Orthorhombic Y2Ti3MnAl4C2 from first principles

This crystal was modelled from YMn2Al2C (P4/mmm) by replacing 75% of the Mn by Fe in an ordered pattern, then replacing Fe by Ti.

Method
Our DFT code relaxed the cell in r2SCAN, with our DFT code's soft PAW datasets, plane waves to 500 eV, Gaussian smearing of 0.1 eV. A copy was also relaxed with PBEsol (our DFT code) and the machine-learned potential MACE-MPA-0.

Computing times, on virtual CPUs of a shared AMD EPYC server
Method | k-points | One run
r2SCAN (our DFT code) | 7×7×7 | 2.8 min on 1 CPU
PBEsol (our DFT code) | 7×7×7 | 86 s on 1 CPU
rMS-RPBEl (VASP) | 7×7×7 | not given
r2SCAN+rVV10 (our DFT code) | 7×7×7 | 93 s on 2 CPUs
MACE-MPA-0 | n/a | under 1 s on 1 CPU
PBEsol+DMFT (w2dynamics) | 6×6×6 | not given
One run is the wall time to compute the 12-atom cell from scratch, at fixed geometry with those k-points, plus any analysis of its bands, orbitals and charges, which differs between methods. DMFT's k-points and times are for primitive cells, which can have fewer atoms, and one run covers its bands and all the iterations of its loop.

r2SCAN tends to overstate a metal's moments. The formation energy's elemental references include diamond-cubic C and antiferromagnetic fcc Mn. Bulk Y2Ti3MnAl4C2 was computed with parallel spins. At its relaxed geometry under PBEsol, the lower of two antiparallel starts ends about 25 meV per magnetic atom lower, so the moment, gap and stability given are not the ground state's. That test may not hold for r2SCAN, which finds much larger moments.

Properties
Property | r2SCAN | PBEsol | MACE-MPA-0
Formation energy (eV/atom) | −0.442 | −0.375 | −0.380
Spin moment per atom (μB) | 0.21 | 0.13 | n/a
Volume per atom (Å³) | 16.83 | 16.21 | 16.49
Bulk modulus (GPa) | n/a | 113 | 115

It has no band gap in r2SCAN, and the states at the Fermi level are mainly Ti d and Al p. Dynamical mean-field theory (PBEsol+DMFT in w2dynamics; U = 6 eV and J = 0.76 eV on Mn d; U = 3.7 eV and J = 0.57 eV on Ti d) describes the paramagnet at 600 K. Such results depend on U and J. The paramagnet is a bad metal, in which d electrons of Mn scatter too strongly to form quasiparticles, so it has no mass enhancement. It has unscreened d moments of up to 2.1 μB.

Stability
At 0 K, r2SCAN finds no imaginary vibration at the zone centre, though MACE-MPA-0 finds it unstable, with imaginary vibration at the zone centre (down to 39i cm⁻¹).

Structure
data_Y2Ti3MnAl4C2
_symmetry_space_group_name_H-M 'Fmmm'
_symmetry_Int_Tables_number 69
_cell_length_a 8.303
_cell_length_b 8.397
_cell_length_c 11.59
_cell_angle_alpha 90
_cell_angle_beta 90
_cell_angle_gamma 90
loop_
_atom_site_label
_atom_site_fract_x
_atom_site_fract_y
_atom_site_fract_z
C1 0.2461 0 0
Al1 0 0.2433 0.1425
Ti1 0.25 0.25 0
Ti2 0 0 0.5
Mn1 0 0 0
Y1 0.25 0 0.25